CsYAl8 (C2/m)

CsYAl8 was derived from KYAl8 (C2/m; itself made from SrAl4 by substitution) by replacing K by Cs.

How was it computed?
We optimised the atoms and lattice with plane-wave LDA in GPAW, keeping the symmetry. For comparison we relaxed it with the machine-learned potential PET-OMAD-S.

Computing times, on virtual CPUs of a shared server
Method | k-points | One run
LDA (GPAW) | 7×7×4 | 3.5 min on 4 CPUs
r2SCAN (VASP) | 7×7×4 | not given
PET-OMAD-S | n/a | under 1 s on 1 CPU
One run is the wall time to compute the 10-atom cell from scratch, at fixed geometry with those k-points, plus any analysis of its bands, orbitals and charges, which differs between methods.

The density of states is a broadened average over interpolated bands, and can be 20% or more from the value at the Fermi level itself.

Where are the atoms?
The crystal is monoclinic (C2/m). Its primitive cell in POSCAR format:
CsYAl8
1.0
5.9933 -2.2052 0.0642
5.9933 2.2052 0.0642
-3.1687 0 8.0152
Al Cs Y
8 1 1
Direct
0.7645 0.7645 0.1206
0.258 0.258 0.3494
0.4006 0.4006 0.1733
0.6307 0.6307 0.3052
0.742 0.742 0.6506
0.2355 0.2355 0.8794
0.3693 0.3693 0.6948
0.5994 0.5994 0.8267
0 0 0.5
0 0 0

What does the calculation predict?
Formation energy (eV/atom): LDA gives −0.070, PET-OMAD-S gives −0.026
Volume per atom (Å³): LDA gives 21.28, PET-OMAD-S gives 21.84
Bulk modulus (GPa): PET-OMAD-S gives 54
Density of states at E_F (states/eV per atom): LDA gives 0.26

It has no band gap in LDA, and the states at the Fermi level are mainly Al p and Y d.

What is known of its stability?
At 0 K, PET-OMAD-S finds no imaginary vibration in a supercell of 80 atoms.